Relaxed structures: NiAu4Zn3

Films of NiAu4Zn3 with (110) faces were cut to different thicknesses. Each has the bulk's composition, and bare surfaces. The in-plane lattice was held at the bulk's, and all atoms relaxed.

The (110) surface of NiAu4Zn3 (P4/mmm), 4.4 Å film, relaxed in r2SCAN:
16
Lattice="12.2252 0 0 0 4.4511 0 0 0 15.2104" pbc="T T F"
Au 1.467 0 6.33
Au 10.758 0 6.33
Zn 2.821 2.226 6.357
Zn 9.404 2.226 6.357
Au 4.406 0 6.486
Au 7.819 0 6.486
Zn 6.113 2.226 6.646
Ni 0 2.226 6.78
Ni 0 0 8.431
Zn 6.113 0 8.564
Au 4.406 2.226 8.724
Au 7.819 2.226 8.724
Zn 2.821 0 8.853
Zn 9.404 0 8.853
Au 1.467 2.226 8.881
Au 10.758 2.226 8.881

The (110) surface of NiAu4Zn3 (P4/mmm), 4.4 Å film, relaxed in PBEsol:
16
Lattice="12.1533 0 0 0 4.4213 0 0 0 15.2104" pbc="T T F"
Au 1.453 0 6.35
Au 10.7 0 6.35
Zn 2.804 2.211 6.379
Zn 9.349 2.211 6.379
Au 4.383 0 6.522
Au 7.77 0 6.522
Zn 6.077 2.211 6.616
Ni 0 2.211 6.764
Ni 0 0 8.446
Zn 6.077 0 8.595
Au 4.383 2.211 8.688
Au 7.77 2.211 8.688
Zn 2.804 0 8.831
Zn 9.349 0 8.831
Au 1.453 2.211 8.86
Au 10.7 2.211 8.86

The (110) surface of NiAu4Zn3 (P4/mmm), 6.6 Å film, relaxed in r2SCAN:
24
Lattice="12.2252 0 0 0 4.4511 0 0 0 17.4208" pbc="T T F"
Zn 2.841 2.226 6.347
Zn 9.384 2.226 6.347
Au 1.438 0 6.429
Au 10.787 0 6.429
Au 4.482 0 6.566
Au 7.744 0 6.566
Ni 0 2.226 6.586
Zn 6.113 2.226 6.551
Ni 0 0 8.71
Zn 2.854 0 8.71
Zn 6.113 0 8.71
Zn 9.371 0 8.71
Au 1.465 2.226 8.71
Au 4.464 2.226 8.71
Au 7.761 2.226 8.71
Au 10.76 2.226 8.71
Ni 0 2.226 10.835
Au 4.482 0 10.855
Au 7.744 0 10.855
Zn 6.113 2.226 10.87
Au 1.438 0 10.992
Au 10.787 0 10.992
Zn 2.841 2.226 11.073
Zn 9.384 2.226 11.073

The (110) surface of NiAu4Zn3 (P4/mmm), 6.6 Å film, relaxed in PBEsol:
24
Lattice="12.1533 0 0 0 4.4213 0 0 0 17.4208" pbc="T T F"
Zn 2.838 2.211 6.363
Zn 9.315 2.211 6.363
Au 1.432 0 6.464
Au 10.721 0 6.464
Zn 6.077 2.211 6.542
Au 4.461 0 6.585
Au 7.693 0 6.585
Ni 0 2.211 6.599
Ni 0 0 8.71
Zn 2.855 0 8.71
Zn 6.077 0 8.71
Zn 9.299 0 8.71
Au 1.462 2.211 8.71
Au 4.449 2.211 8.71
Au 7.704 2.211 8.71
Au 10.691 2.211 8.71
Au 4.461 0 10.836
Au 7.693 0 10.836
Ni 0 2.211 10.821
Zn 6.077 2.211 10.879
Au 1.432 0 10.957
Au 10.721 0 10.957
Zn 2.838 2.211 11.057
Zn 9.315 2.211 11.057

The (110) surface of NiAu4Zn3 (P4/mmm), 8.8 Å film, relaxed in r2SCAN:
32
Lattice="12.2252 0 0 0 4.4511 0 0 0 19.6312" pbc="T T F"
Au 1.482 0 6.372
Au 4.536 0 6.428
Au 7.689 0 6.428
Au 10.743 0 6.372
Zn 2.911 2.226 6.435
Zn 6.113 2.226 6.449
Zn 9.314 2.226 6.435
Ni 0 2.226 6.745
Ni 0 0 8.491
Zn 2.952 0 8.583
Zn 6.113 0 8.596
Zn 9.273 0 8.583
Au 4.552 2.226 8.788
Au 7.674 2.226 8.788
Au 1.461 2.226 8.857
Au 10.764 2.226 8.857
Au 1.461 0 10.774
Au 4.552 0 10.843
Au 7.674 0 10.843
Au 10.764 0 10.774
Zn 2.952 2.226 11.048
Zn 6.113 2.226 11.035
Zn 9.273 2.226 11.048
Ni 0 2.226 11.14
Ni 0 0 12.886
Zn 2.911 0 13.196
Zn 6.113 0 13.182
Zn 9.314 0 13.196
Au 4.536 2.226 13.204
Au 7.689 2.226 13.204
Au 1.482 2.226 13.259
Au 10.743 2.226 13.259

The (110) surface of NiAu4Zn3 (P4/mmm), 8.8 Å film, relaxed in PBEsol:
32
Lattice="12.1533 0 0 0 4.4213 0 0 0 19.6312" pbc="T T F"
Au 1.466 0 6.401
Au 10.687 0 6.401
Au 4.509 0 6.465
Au 7.645 0 6.465
Zn 2.893 2.211 6.454
Zn 6.077 2.211 6.464
Zn 9.26 2.211 6.454
Ni 0 2.211 6.751
Ni 0 0 8.516
Zn 2.934 0 8.597
Zn 6.077 0 8.619
Zn 9.219 0 8.597
Au 4.52 2.211 8.789
Au 7.633 2.211 8.789
Au 1.452 2.211 8.858
Au 10.701 2.211 8.858
Au 1.452 0 10.773
Au 4.52 0 10.842
Au 7.633 0 10.842
Au 10.701 0 10.773
Zn 2.934 2.211 11.034
Zn 6.077 2.211 11.012
Zn 9.219 2.211 11.034
Ni 0 2.211 11.115
Ni 0 0 12.88
Zn 2.893 0 13.178
Zn 6.077 0 13.167
Zn 9.26 0 13.178
Au 1.466 2.211 13.23
Au 4.509 2.211 13.166
Au 7.645 2.211 13.166
Au 10.687 2.211 13.23

The (110) surface of NiAu4Zn3 (P4/mmm), 11.1 Å film, relaxed in r2SCAN:
40
Lattice="12.2252 0 0 0 4.4511 0 0 0 21.8416" pbc="T T F"
Zn 2.867 2.226 6.328
Zn 9.358 2.226 6.328
Au 1.462 0 6.42
Au 10.764 0 6.42
Au 4.467 0 6.497
Au 7.759 0 6.497
Zn 6.113 2.226 6.483
Ni 0 2.226 6.638
Ni 0 0 8.627
Zn 6.113 0 8.615
Zn 2.917 0 8.698
Zn 9.308 0 8.698
Au 1.474 2.226 8.733
Au 4.523 2.226 8.728
Au 7.702 2.226 8.728
Au 10.751 2.226 8.733
Au 1.424 0 10.921
Au 4.576 0 10.921
Au 7.649 0 10.921
Au 10.802 0 10.921
Ni 0 2.226 10.921
Zn 2.927 2.226 10.921
Zn 6.113 2.226 10.921
Zn 9.298 2.226 10.921
Zn 2.917 0 13.143
Zn 9.308 0 13.143
Au 1.474 2.226 13.108
Au 4.523 2.226 13.113
Au 7.702 2.226 13.113
Au 10.751 2.226 13.108
Ni 0 0 13.215
Zn 6.113 0 13.227
Ni 0 2.226 15.204
Au 4.467 0 15.345
Au 7.759 0 15.345
Au 1.462 0 15.422
Au 10.764 0 15.422
Zn 6.113 2.226 15.359
Zn 2.867 2.226 15.514
Zn 9.358 2.226 15.514

The (110) surface of NiAu4Zn3 (P4/mmm), 11.1 Å film, relaxed in PBEsol:
40
Lattice="12.1533 0 0 0 4.4213 0 0 0 21.8416" pbc="T T F"
Zn 2.862 2.211 6.368
Zn 9.291 2.211 6.368
Au 1.451 0 6.465
Au 4.454 0 6.538
Au 7.7 0 6.538
Au 10.702 0 6.465
Zn 6.077 2.211 6.488
Ni 0 2.211 6.659
Ni 0 0 8.656
Zn 2.907 0 8.71
Zn 6.077 0 8.653
Zn 9.246 0 8.71
Au 1.465 2.211 8.749
Au 4.5 2.211 8.731
Au 7.654 2.211 8.731
Au 10.688 2.211 8.749
Au 1.421 0 10.921
Au 4.543 0 10.921
Au 7.611 0 10.921
Au 10.732 0 10.921
Ni 0 2.211 10.921
Zn 2.921 2.211 10.921
Zn 6.077 2.211 10.921
Zn 9.232 2.211 10.921
Zn 2.907 0 13.131
Zn 9.246 0 13.131
Au 1.465 2.211 13.093
Au 4.5 2.211 13.11
Au 7.654 2.211 13.11
Au 10.688 2.211 13.093
Ni 0 0 13.186
Zn 6.077 0 13.189
Ni 0 2.211 15.183
Au 4.454 0 15.303
Au 7.7 0 15.303
Au 1.451 0 15.377
Au 10.702 0 15.377
Zn 6.077 2.211 15.354
Zn 2.862 2.211 15.474
Zn 9.291 2.211 15.474
